Relaxed structures: La6RhP2S3

One point defect at a time was put into La6RhP2S3: P vacancy; S vacancy (site 2 of 2); La vacancy (next to 2 P, 1 Rh and 3 S). The perfect cell has 36 atoms. Its lattice was held, and the atoms relaxed.

La6RhP2S3 (C2/m), relaxed in r2SCAN:
{"group": "C2/m", "cell": {"a": 18.355, "b": 4.201, "c": 8.529, "beta": 103.35}, "sites": [["La", "4i", 0.0007, 0.5, 0.2452], ["La", "4i", 0.1623, 0, 0.0862], ["La", "4i", 0.1688, 0, 0.5812], ["P", "4i", 0.1659, 0.5, 0.335], ["Rh", "2a", 0, 0, 0], ["S", "2c", 0, 0, 0.5], ["S", "4i", 0.1689, 0.5, 0.8339]]}

La6RhP2S3 (C2/m), relaxed in PBEsol:
{"group": "C2/m", "cell": {"a": 18.098, "b": 4.14, "c": 8.39, "beta": 103.17}, "sites": [["La", "4i", 0.0005, 0.5, 0.2465], ["La", "4i", 0.1634, 0, 0.0859], ["La", "4i", 0.1684, 0, 0.5824], ["P", "4i", 0.1658, 0.5, 0.3348], ["Rh", "2a", 0, 0, 0], ["S", "2c", 0, 0, 0.5], ["S", "4i", 0.1688, 0.5, 0.8342]]}

A neutral P vacancy in La6RhP2S3 (C2/m), 36-atom cell, relaxed in r2SCAN:
35
Lattice="-1.9622 -4.2006 8.3002 -9.1774 -6.301 0.0085 9.1774 -6.301 -0.0085" pbc="T T T"
Rh -0.002 -8.405 0.007
La 2.813 -8.403 0.714
La -6.342 -6.302 0.722
La 2.83 -4.197 0.713
S -3.433 -10.493 1.387
S 5.741 -8.42 1.385
S -3.427 -6.289 1.391
La -0.469 -10.495 2.042
La -0.467 -6.311 2.035
La -0.473 -2.101 2.026
P 2.402 -10.522 2.788
P -6.776 -8.383 2.791
P 2.395 -6.299 2.77
La -3.901 -8.442 3.443
La 5.265 -6.303 3.48
La -3.904 -4.16 3.46
S -0.985 -8.394 4.146
S -0.983 -4.211 4.147
S -0.944 -12.603 4.164
La 1.932 -12.603 4.821
La -7.218 -10.495 4.821
La 1.959 -8.404 4.818
P -4.352 -10.477 5.52
P 4.823 -8.424 5.523
La -1.497 -14.715 6.266
La -1.5 -10.492 6.262
La -1.451 -6.299 6.29
S 1.465 -10.506 6.918
S -7.705 -8.397 6.928
S 1.458 -6.298 6.903
La -4.784 -12.596 7.579
La 4.403 -10.466 7.637
La -4.759 -8.434 7.63
Rh -2.026 -8.366 8.251
Rh -2.038 -4.24 8.254

A neutral P vacancy in La6RhP2S3 (C2/m), 36-atom cell, relaxed in PBEsol:
35
Lattice="-1.9193 -4.1399 8.168 -9.049 -6.2098 -0.0087 9.049 -6.2098 0.0087" pbc="T T T"
Rh -0.004 -8.283 0.004
La 2.797 -8.281 0.704
La -6.236 -6.211 0.694
La 2.808 -4.136 0.704
S -3.381 -10.34 1.36
S 5.667 -8.303 1.377
S -3.375 -6.194 1.36
La -0.465 -10.342 2.016
La -0.462 -6.219 2.008
La -0.469 -2.072 2.009
P 2.372 -10.37 2.746
P -6.679 -8.262 2.734
P 2.367 -6.208 2.73
La -3.831 -8.317 3.374
La 5.209 -6.213 3.428
La -3.834 -4.102 3.394
S -0.919 -12.42 4.096
S -0.961 -8.272 4.079
S -0.96 -4.151 4.081
La -7.118 -10.343 4.743
La 1.909 -12.419 4.762
La 1.93 -8.284 4.756
P -4.28 -10.324 5.428
P 4.766 -8.304 5.452
La -1.459 -10.341 6.15
La -1.457 -14.5 6.154
La -1.405 -6.209 6.177
S 1.454 -10.351 6.817
S -7.588 -8.277 6.808
S 1.445 -6.208 6.798
La -4.726 -12.412 7.459
La 4.33 -10.312 7.537
La -4.706 -8.316 7.507
Rh -1.977 -8.242 8.114
Rh -1.99 -4.182 8.118

A neutral S vacancy (site 2 of 2) in La6RhP2S3 (C2/m), 36-atom cell, relaxed in r2SCAN:
35
Lattice="-1.9622 -4.2006 8.3002 -9.1774 -6.301 0.0085 9.1774 -6.301 -0.0085" pbc="T T T"
Rh -0.045 -8.386 0.01
Rh -9.1 -6.301 0.021
Rh -0.042 -4.212 0.016
La 2.826 -8.4 0.718
La -6.422 -6.302 0.695
La 2.826 -4.203 0.717
S -3.422 -10.495 1.376
S 5.753 -8.408 1.368
La -0.469 -10.493 2.041
La -0.427 -6.301 2.043
La -0.47 -2.108 2.04
P 2.398 -10.501 2.77
P -6.783 -8.403 2.785
P 2.39 -6.3 2.789
La -3.918 -8.43 3.488
La 5.262 -6.302 3.458
La -3.918 -4.172 3.497
S -0.979 -12.602 4.151
S -0.979 -8.401 4.159
S -0.979 -4.2 4.158
La 1.956 -12.598 4.817
La -7.22 -10.506 4.837
La 1.955 -8.402 4.825
P -4.351 -10.486 5.51
P 4.824 -8.414 5.507
P -4.356 -6.305 5.514
La -1.494 -14.698 6.264
La -1.504 -10.502 6.28
La -1.501 -6.303 6.262
S 1.453 -10.504 6.918
S -7.714 -8.393 6.923
S 1.46 -6.307 6.921
La -4.753 -12.631 7.556
La 4.371 -10.501 7.578
La -4.755 -8.374 7.57

A neutral S vacancy (site 2 of 2) in La6RhP2S3 (C2/m), 36-atom cell, relaxed in PBEsol:
35
Lattice="-1.9193 -4.1399 8.168 -9.049 -6.2098 -0.0087 9.049 -6.2098 0.0087" pbc="T T T"
Rh -0.046 -8.26 0.013
Rh -8.981 -6.21 0.003
Rh -0.044 -4.155 0.02
La 2.807 -8.278 0.708
La -6.323 -6.211 0.671
La 2.808 -4.142 0.707
S -3.368 -10.337 1.341
S 5.678 -8.291 1.356
La -0.465 -10.343 2.023
La -0.409 -6.209 2.02
La -0.467 -2.077 2.024
P 2.371 -10.352 2.729
P -6.682 -8.279 2.727
P 2.36 -6.209 2.753
La -3.849 -8.313 3.421
La 5.208 -6.209 3.398
La -3.848 -4.107 3.435
S -0.958 -12.42 4.087
S -0.958 -8.275 4.09
S -0.957 -4.143 4.092
La 1.926 -12.416 4.758
La -7.121 -10.35 4.76
La 1.925 -8.283 4.765
P -4.278 -10.332 5.413
P 4.769 -8.293 5.428
P -4.283 -6.217 5.422
La -1.453 -14.484 6.154
La -1.463 -10.35 6.165
La -1.461 -6.213 6.153
S 1.443 -10.351 6.816
S -7.594 -8.274 6.809
S 1.452 -6.215 6.821
La -4.689 -12.456 7.418
La -4.693 -8.247 7.438
La 4.302 -10.351 7.476

A neutral La vacancy (next to 2 P, 1 Rh and 3 S) in La6RhP2S3 (C2/m), 36-atom cell, relaxed in r2SCAN:
35
Lattice="-1.9622 -4.2006 8.3002 -9.1774 -6.301 0.0085 9.1774 -6.301 -0.0085" pbc="T T T"
Rh 9.147 -6.306 0.007
La 2.797 -8.443 0.698
La 2.786 -4.15 0.724
S -3.432 -10.493 1.381
S 5.743 -8.409 1.376
S -3.293 -6.303 1.413
La -0.437 -10.524 2.004
La -0.444 -6.293 2.036
La -0.436 -2.083 2.014
P 2.373 -10.443 2.796
P 2.409 -6.294 2.774
P -6.815 -8.482 2.85
La -3.952 -8.386 3.45
La -3.943 -4.219 3.444
La 5.262 -6.299 3.477
S -0.986 -12.604 4.135
S -1.001 -8.399 4.15
S -0.998 -4.2 4.175
La 1.954 -12.596 4.741
La 1.953 -8.402 4.815
La -7.24 -10.511 4.895
P -4.353 -10.493 5.528
P 4.836 -8.403 5.511
P -4.357 -6.31 5.515
La -1.487 -14.732 6.329
La -1.485 -10.5 6.252
La -1.496 -6.275 6.342
S -7.711 -8.302 6.838
S 1.448 -10.505 6.913
S 1.467 -6.381 6.861
La -4.797 -12.584 7.604
La 4.451 -10.505 7.591
La -4.834 -8.418 7.598
Rh -1.954 -12.605 8.293
Rh -1.951 -8.392 8.298

A neutral La vacancy (next to 2 P, 1 Rh and 3 S) in La6RhP2S3 (C2/m), 36-atom cell, relaxed in PBEsol:
35
Lattice="-1.9193 -4.1399 8.168 -9.049 -6.2098 -0.0087 9.049 -6.2098 0.0087" pbc="T T T"
Rh -9.023 -6.214 0.019
La 2.781 -8.317 0.687
La 2.768 -4.094 0.713
S -3.383 -10.345 1.351
S 5.666 -8.284 1.362
S -3.259 -6.212 1.379
La -0.445 -10.369 1.987
La -0.441 -6.204 2.008
La -0.442 -2.054 1.993
P 2.346 -10.298 2.744
P 2.379 -6.203 2.73
P -6.714 -8.352 2.781
La -3.88 -8.266 3.384
La 5.202 -6.21 3.425
La -3.871 -4.155 3.379
S -0.967 -12.424 4.076
S -0.978 -8.275 4.087
S -0.976 -4.14 4.104
La 1.927 -12.411 4.683
La 1.929 -8.285 4.749
La -7.137 -10.359 4.805
P -4.283 -10.34 5.435
P 4.779 -8.284 5.439
P -4.285 -6.217 5.426
La -1.45 -14.524 6.219
La -1.451 -10.349 6.15
La -1.457 -6.179 6.227
S -7.59 -8.192 6.723
S 1.448 -10.353 6.814
S 1.46 -6.281 6.76
La -4.739 -12.404 7.479
La 4.392 -10.352 7.487
La -4.769 -8.294 7.474
Rh -1.921 -12.421 8.161
Rh -1.918 -8.274 8.164
